Relaxed structures: TaAsCl

Hydrostatic pressure was applied to TaAsCl. The atoms and the lattice relaxed at each pressure.

TaAsCl (R3m), at 0.5 GPa, relaxed in PBE+D3(BJ) (VASP):
{"group": "R3m", "cell": {"a": 3.076, "c": 41.917}, "sites": [["As", "3a", 0, 0, 0.5345], ["As", "3a", 0, 0, 0.6317], ["Cl", "3a", 0, 0, 0.3742], ["Cl", "3a", 0, 0, 0.7933], ["Ta", "3a", 0, 0, 0.0838], ["Ta", "3a", 0, 0, 0.9164]]}

TaAsCl (R3m), at 1 GPa, relaxed in PBE+D3(BJ) (VASP):
{"group": "R3m", "cell": {"a": 3.071, "c": 41.681}, "sites": [["As", "3a", 0, 0, 0.5342], ["As", "3a", 0, 0, 0.632], ["Cl", "3a", 0, 0, 0.374], ["Cl", "3a", 0, 0, 0.7935], ["Ta", "3a", 0, 0, 0.0838], ["Ta", "3a", 0, 0, 0.9164]]}

TaAsCl (R3m), at 2 GPa, relaxed in PBE+D3(BJ) (VASP):
{"group": "R3m", "cell": {"a": 3.062, "c": 41.22}, "sites": [["As", "3a", 0, 0, 0.5338], ["As", "3a", 0, 0, 0.6326], ["Cl", "3a", 0, 0, 0.3735], ["Cl", "3a", 0, 0, 0.794], ["Ta", "3a", 0, 0, 0.0837], ["Ta", "3a", 0, 0, 0.9165]]}
